Relaxed structures: Ag3PS4

Films of Ag3PS4 with (100) faces were cut to different thicknesses. Each has the bulk's composition, and bare surfaces. The in-plane lattice was held at the bulk's, and all atoms relaxed.

The (100) surface of Ag3PS4 (Pmn21), 3.8 Å film, relaxed in r2SCAN (VASP):
8
Lattice="6.9328 0 0 0 6.4558 0 0 0 16.4817" pbc="T T F"
S 5.458 1.836 6.506
Ag 0.835 2.304 6.803
S 2.758 2.156 8.241
P 4.864 2.743 8.241
S 5.31 4.688 8.241
Ag 3.66 6.36 8.241
Ag 0.835 2.304 9.679
S 5.458 1.836 9.976

The (100) surface of Ag3PS4 (Pmn21), 7.5 Å film, relaxed in r2SCAN (VASP):
16
Lattice="6.9328 0 0 0 6.4558 0 0 0 20.2538" pbc="T T F"
S 5.61 1.721 6.537
Ag 0.918 2.184 7.131
S 4.967 4.724 7.779
P 4.835 2.715 8.106
S 2.878 2 8.41
Ag 3.073 5.947 8.762
S 5.724 2.139 9.919
Ag 5.722 6.026 9.921
Ag 1.211 2.798 10.333
S 1.209 5.367 10.335
Ag 3.859 2.719 11.492
S 4.054 5.228 11.844
P 2.098 5.943 12.148
S 1.966 1.496 12.475
Ag 6.015 5.412 13.123
S 1.323 4.949 13.717

The (100) surface of Ag3PS4 (Pmn21), 11.3 Å film, relaxed in r2SCAN (VASP):
24
Lattice="6.9328 0 0 0 6.4558 0 0 0 24.0259" pbc="T T F"
S 5.622 1.702 6.478
Ag 0.935 2.157 7.018
S 4.945 4.669 7.781
P 4.834 2.65 8.072
S 2.901 1.863 8.271
Ag 2.999 5.803 8.732
S 5.719 2.089 9.88
Ag 1.227 2.806 9.949
Ag 5.598 5.979 9.953
S 1.149 5.304 10.332
S 2.126 1.561 12.013
Ag 4.405 2.733 12.013
S 4.097 5.282 12.013
P 2.153 5.977 12.013
S 1.149 5.304 13.694
S 5.719 2.089 14.146
Ag 1.227 2.806 14.077
Ag 5.598 5.979 14.072
Ag 2.999 5.803 15.294
S 2.901 1.863 15.755
P 4.834 2.65 15.954
S 4.945 4.669 16.245
Ag 0.935 2.157 17.008
S 5.622 1.702 17.548

The (100) surface of Ag3PS4 (Pmn21), 15.1 Å film, relaxed in r2SCAN (VASP):
32
Lattice="6.9328 0 0 0 6.4558 0 0 0 27.798" pbc="T T F"
S 5.655 1.671 6.439
Ag 0.968 2.094 7.012
S 4.907 4.629 7.727
P 4.851 2.611 8.03
S 2.938 1.775 8.255
Ag 2.952 5.678 8.753
S 5.775 2.08 9.827
Ag 1.316 2.805 9.911
Ag 5.595 5.982 9.863
S 1.102 5.28 10.365
Ag 4.406 2.668 11.905
S 4.066 5.221 11.897
S 2.121 1.545 12.029
P 2.147 5.96 12.031
S 1.186 5.318 13.732
Ag 5.637 6.05 13.693
S 5.747 2.09 14.066
Ag 1.296 2.823 14.105
P 4.786 2.732 15.767
S 4.812 4.773 15.769
S 2.866 1.993 15.901
Ag 2.527 5.896 15.893
S 5.83 2.052 17.433
Ag 1.337 2.754 17.935
Ag 5.617 6.033 17.887
S 1.158 5.308 17.971
Ag 3.98 2.45 19.045
S 3.995 5.003 19.543
P 2.082 5.838 19.768
S 2.026 1.401 20.071
Ag 5.965 5.321 20.786
S 1.278 4.899 21.359

The (100) surface of Ag3PS4 (Pmn21), 15.1 Å film, relaxed in PBEsol (VASP):
32
Lattice="6.7719 0 0 0 6.4566 0 0 0 27.798" pbc="T T F"
S 5.478 1.7 6.476
Ag 0.908 2.107 7.078
S 4.829 4.663 7.827
P 4.73 2.631 8.108
S 2.813 1.793 8.345
Ag 2.934 5.785 8.814
S 5.636 2.036 9.909
Ag 5.53 5.981 9.927
Ag 1.257 2.787 10.007
S 1.114 5.23 10.366
Ag 4.292 2.703 11.932
S 4.074 5.199 11.922
S 2.085 1.526 12.051
P 2.137 5.929 12.052
S 1.176 5.269 13.762
Ag 5.536 6.036 13.754
S 5.596 2.04 14.036
Ag 1.236 2.808 14.044
P 4.635 2.701 15.746
S 4.687 4.754 15.747
S 2.698 1.971 15.876
Ag 2.48 5.931 15.866
S 5.658 2.002 17.432
Ag 5.515 6.015 17.791
Ag 1.242 2.753 17.871
S 1.136 5.264 17.889
Ag 3.838 2.556 18.984
S 3.959 5.021 19.453
P 2.042 5.86 19.69
S 1.943 1.435 19.971
Ag 5.864 5.336 20.72
S 1.294 4.928 21.322
